Crystal record: Mn3TiNb2P6 (P-31m)

Mn3TiNb2P6 was derived from MnVP2 (P-3m1; itself made from CrAs by substitution) by replacing V by Ti, then replacing 66.7% of the Ti by Nb in an ordered pattern.

The DFT code relaxed the cell in PBE, with the DFT code's soft PAW datasets, plane waves to 420 eV, Gaussian smearing of 0.1 eV. A copy was also relaxed with the machine-learned potential SevenNet-0.

Computing times, on virtual CPUs of a shared Intel Xeon (Granite Rapids) server
Method | k-points | One run
PBE | 5×6×6 | 3.2 min on 1 CPU
SevenNet-0 | n/a | under 1 s on 1 CPU
One run is the wall time to compute the 12-atom cell from scratch, at fixed geometry with those k-points, plus any analysis of its bands, orbitals and charges, which differs between methods.

The density of states is a broadened average over interpolated bands, and can be 20% or more from the value at the Fermi level itself. The formation energy's elemental references include antiferromagnetic fcc Mn and orthorhombic P. Bulk Mn3TiNb2P6 was computed with parallel spins. At its relaxed geometry under PBE, the lower of two antiparallel starts ends about 45 meV per magnetic atom higher, and no other order was tried.

The crystal is trigonal (P-31m). Its primitive cell in extended XYZ format, in Å:
12
Lattice="0 0 5.9889 0 5.7781 0 -5.0039 2.889 0" pbc="T T T"
P -4.99 4.823 1.645
P -1.682 4.823 1.645
P -3.336 7.688 1.645
P -3.336 3.869 4.344
P -4.99 6.733 4.344
P -1.682 6.733 4.344
Nb 0 0 0
Nb -1.668 2.889 0
Ti -3.336 5.778 0
Mn 0 0 2.994
Mn -1.668 2.889 2.994
Mn -3.336 5.778 2.994

Method | Formation energy (eV/atom) | Spin moment per atom (μB) | Volume per atom (Å³) | Density of states within 0.4 eV of E_F (states/eV per atom)
PBE | −0.779 | 0.54 | 14.43 | 0.66
SevenNet-0 | −0.786 | n/a | 14.79 | n/a

It has no band gap in PBE.

At 0 K, SevenNet-0 finds it unstable, with imaginary vibration at the zone centre (down to 39i cm⁻¹). Its PBE energy of mixing from MnTiP2 and MnNbP2 in the P-3m1 structure is +4 meV/atom.